Relaxed structures: AuCu2Sn3

In AuCu2Sn3, one Sn atom in 18 (site 2 of 3) was replaced by Al, Ge or In. All runs used one cell of 36 atoms, in which the atoms and the lattice relaxed.

AuCu2Sn3 (P-3m1), relaxed in r2SCAN:
{"group": "P-3m1", "cell": {"a": 4.212, "c": 15.606}, "sites": [["Au", "2c", 0, 0, 0.3293], ["Cu", "1a", 0, 0, 0], ["Cu", "1b", 0, 0, 0.5], ["Cu", "2c", 0, 0, 0.1584], ["Sn", "2d", "1/3", "2/3", 0.079], ["Sn", "2d", "1/3", "2/3", 0.4224], ["Sn", "2d", "1/3", "2/3", 0.7638]]}

AuCu2Sn3 (P-3m1), relaxed in HSE06:
{"group": "P-3m1", "cell": {"a": 4.225, "c": 15.692}, "sites": [["Au", "2c", 0, 0, 0.3297], ["Cu", "1a", 0, 0, 0], ["Cu", "1b", 0, 0, 0.5], ["Cu", "2c", 0, 0, 0.1592], ["Sn", "2d", "1/3", "2/3", 0.2381], ["Sn", "2d", "1/3", "2/3", 0.5789], ["Sn", "2d", "1/3", "2/3", 0.9212]]}

Al substituting for Sn (site 2 of 3) in AuCu2Sn3 (P-3m1), 1 in 18, relaxed in r2SCAN:
{"group": "P31m", "cell": {"a": 7.252, "c": 15.601}, "sites": [["Al", "1a", 0, 0, 0.2376], ["Au", "3c", 0, 0.3177, 0.3262], ["Au", "3c", 0, 0.3327, 0.6703], ["Cu", "3c", 0, 0.3236, 0.1596], ["Cu", "3c", 0, 0.3331, 0.8421], ["Cu", "3c", 0, 0.3337, 0.4984], ["Cu", "3c", 0, 0.3347, 0.0012], ["Sn", "1a", 0, 0, 0.5753], ["Sn", "1a", 0, 0, 0.9224], ["Sn", "2b", "1/3", "2/3", 0.2363], ["Sn", "2b", "1/3", "2/3", 0.5772], ["Sn", "2b", "1/3", "2/3", 0.9216], ["Sn", "3c", 0, 0.663, 0.4203], ["Sn", "3c", 0, 0.6668, 0.0823], ["Sn", "3c", 0, 0.6668, 0.7644]]}

Al substituting for Sn (site 2 of 3) in AuCu2Sn3 (P-3m1), 1 in 18, relaxed in PBEsol:
{"group": "P31m", "cell": {"a": 7.213, "c": 15.507}, "sites": [["Al", "1a", 0, 0, 0.2371], ["Au", "3c", 0, 0.3172, 0.3264], ["Au", "3c", 0, 0.3326, 0.6703], ["Cu", "3c", 0, 0.3239, 0.1596], ["Cu", "3c", 0, 0.3331, 0.842], ["Cu", "3c", 0, 0.3333, 0.4984], ["Cu", "3c", 0, 0.3345, 0.0011], ["Sn", "1a", 0, 0, 0.5756], ["Sn", "1a", 0, 0, 0.9225], ["Sn", "2b", "1/3", "2/3", 0.2368], ["Sn", "2b", "1/3", "2/3", 0.5775], ["Sn", "2b", "1/3", "2/3", 0.9217], ["Sn", "3c", 0, 0.662, 0.4201], ["Sn", "3c", 0, 0.6663, 0.082], ["Sn", "3c", 0, 0.6667, 0.7642]]}

Al substituting for Sn (site 2 of 3) in AuCu2Sn3 (P-3m1), 1 in 18, relaxed in HSE06:
{"group": "P31m", "cell": {"a": 7.275, "c": 15.688}, "sites": [["Al", "1a", 0, 0, 0.2408], ["Au", "3c", 0, 0.3188, 0.3267], ["Au", "3c", 0, 0.3326, 0.6701], ["Cu", "3c", 0, 0.3227, 0.1602], ["Cu", "3c", 0, 0.3331, 0.8413], ["Cu", "3c", 0, 0.3339, 0.4985], ["Cu", "3c", 0, 0.3345, 0.001], ["Sn", "1a", 0, 0, 0.5769], ["Sn", "1a", 0, 0, 0.9226], ["Sn", "2b", "1/3", "2/3", 0.238], ["Sn", "2b", "1/3", "2/3", 0.579], ["Sn", "2b", "1/3", "2/3", 0.9218], ["Sn", "3c", 0, 0.6626, 0.4188], ["Sn", "3c", 0, 0.6659, 0.0815], ["Sn", "3c", 0, 0.6669, 0.7626]]}

Ge substituting for Sn (site 2 of 3) in AuCu2Sn3 (P-3m1), 1 in 18, relaxed in r2SCAN:
{"group": "P31m", "cell": {"a": 7.265, "c": 15.587}, "sites": [["Au", "3c", 0, 0.3219, 0.3276], ["Au", "3c", 0, 0.3328, 0.6705], ["Cu", "3c", 0, 0.3212, 0.1599], ["Cu", "3c", 0, 0.3329, 0.4991], ["Cu", "3c", 0, 0.3331, 0.001], ["Cu", "3c", 0, 0.3331, 0.842], ["Ge", "1a", 0, 0, 0.2346], ["Sn", "1a", 0, 0, 0.5762], ["Sn", "1a", 0, 0, 0.9221], ["Sn", "2b", "1/3", "2/3", 0.2366], ["Sn", "2b", "1/3", "2/3", 0.577], ["Sn", "2b", "1/3", "2/3", 0.9218], ["Sn", "3c", 0, 0.6631, 0.4209], ["Sn", "3c", 0, 0.6641, 0.0804], ["Sn", "3c", 0, 0.6671, 0.764]]}

Ge substituting for Sn (site 2 of 3) in AuCu2Sn3 (P-3m1), 1 in 18, relaxed in PBEsol:
{"group": "P31m", "cell": {"a": 7.227, "c": 15.479}, "sites": [["Au", "3c", 0, 0.321, 0.3276], ["Au", "3c", 0, 0.3328, 0.6704], ["Cu", "3c", 0, 0.3214, 0.1599], ["Cu", "3c", 0, 0.3326, 0.499], ["Cu", "3c", 0, 0.3331, 0.8419], ["Cu", "3c", 0, 0.3331, 0.001], ["Ge", "1a", 0, 0, 0.2347], ["Sn", "1a", 0, 0, 0.5765], ["Sn", "1a", 0, 0, 0.9222], ["Sn", "2b", "1/3", "2/3", 0.2369], ["Sn", "2b", "1/3", "2/3", 0.5773], ["Sn", "2b", "1/3", "2/3", 0.9219], ["Sn", "3c", 0, 0.6623, 0.4206], ["Sn", "3c", 0, 0.664, 0.0804], ["Sn", "3c", 0, 0.667, 0.7639]]}

Ge substituting for Sn (site 2 of 3) in AuCu2Sn3 (P-3m1), 1 in 18, relaxed in HSE06:
{"group": "P31m", "cell": {"a": 7.291, "c": 15.661}, "sites": [["Au", "3c", 0, 0.3222, 0.328], ["Au", "3c", 0, 0.3329, 0.6701], ["Cu", "3c", 0, 0.3208, 0.1605], ["Cu", "3c", 0, 0.3325, 0.4991], ["Cu", "3c", 0, 0.3331, 0.8412], ["Cu", "3c", 0, 0.3333, 0.0009], ["Ge", "1a", 0, 0, 0.2383], ["Sn", "1a", 0, 0, 0.5776], ["Sn", "1a", 0, 0, 0.9225], ["Sn", "2b", "1/3", "2/3", 0.2382], ["Sn", "2b", "1/3", "2/3", 0.5782], ["Sn", "2b", "1/3", "2/3", 0.9221], ["Sn", "3c", 0, 0.6626, 0.4196], ["Sn", "3c", 0, 0.6641, 0.08], ["Sn", "3c", 0, 0.6672, 0.7622]]}

In substituting for Sn (site 2 of 3) in AuCu2Sn3 (P-3m1), 1 in 18, relaxed in r2SCAN:
{"group": "P31m", "cell": {"a": 7.281, "c": 15.636}, "sites": [["Au", "3c", 0, 0.3334, 0.6708], ["Au", "3c", 0, 0.334, 0.3289], ["Cu", "3c", 0, 0.3333, 0.8417], ["Cu", "3c", 0, 0.3344, 0.0001], ["Cu", "3c", 0, 0.3349, 0.4999], ["Cu", "3c", 0, 0.3354, 0.1582], ["In", "1a", 0, 0, 0.2358], ["Sn", "1a", 0, 0, 0.5771], ["Sn", "1a", 0, 0, 0.9211], ["Sn", "2b", "1/3", "2/3", 0.2359], ["Sn", "2b", "1/3", "2/3", 0.5778], ["Sn", "2b", "1/3", "2/3", 0.9209], ["Sn", "3c", 0, 0.6667, 0.7643], ["Sn", "3c", 0, 0.6683, 0.4218], ["Sn", "3c", 0, 0.6683, 0.08]]}

In substituting for Sn (site 2 of 3) in AuCu2Sn3 (P-3m1), 1 in 18, relaxed in PBEsol:
{"group": "P31m", "cell": {"a": 7.24, "c": 15.533}, "sites": [["Au", "3c", 0, 0.3333, 0.6708], ["Au", "3c", 0, 0.3338, 0.3289], ["Cu", "3c", 0, 0.3333, 0.8416], ["Cu", "3c", 0, 0.3343, 0.0001], ["Cu", "3c", 0, 0.3348, 0.4999], ["Cu", "3c", 0, 0.3352, 0.1583], ["In", "1a", 0, 0, 0.2358], ["Sn", "1a", 0, 0, 0.5775], ["Sn", "1a", 0, 0, 0.9212], ["Sn", "2b", "1/3", "2/3", 0.2361], ["Sn", "2b", "1/3", "2/3", 0.5782], ["Sn", "2b", "1/3", "2/3", 0.921], ["Sn", "3c", 0, 0.6666, 0.7642], ["Sn", "3c", 0, 0.668, 0.4215], ["Sn", "3c", 0, 0.6683, 0.0798]]}

In substituting for Sn (site 2 of 3) in AuCu2Sn3 (P-3m1), 1 in 18, relaxed in HSE06:
{"group": "P31m", "cell": {"a": 7.304, "c": 15.727}, "sites": [["Au", "3c", 0, 0.3333, 0.6706], ["Au", "3c", 0, 0.3344, 0.3293], ["Cu", "3c", 0, 0.3338, 0.841], ["Cu", "3c", 0, 0.3343, 0.9999], ["Cu", "3c", 0, 0.3354, 0.5], ["Cu", "3c", 0, 0.3358, 0.1588], ["In", "1a", 0, 0, 0.237], ["Sn", "1a", 0, 0, 0.5786], ["Sn", "1a", 0, 0, 0.9211], ["Sn", "2b", "1/3", "2/3", 0.2377], ["Sn", "2b", "1/3", "2/3", 0.5799], ["Sn", "2b", "1/3", "2/3", 0.9211], ["Sn", "3c", 0, 0.6671, 0.7626], ["Sn", "3c", 0, 0.6683, 0.0793], ["Sn", "3c", 0, 0.6685, 0.4204]]}
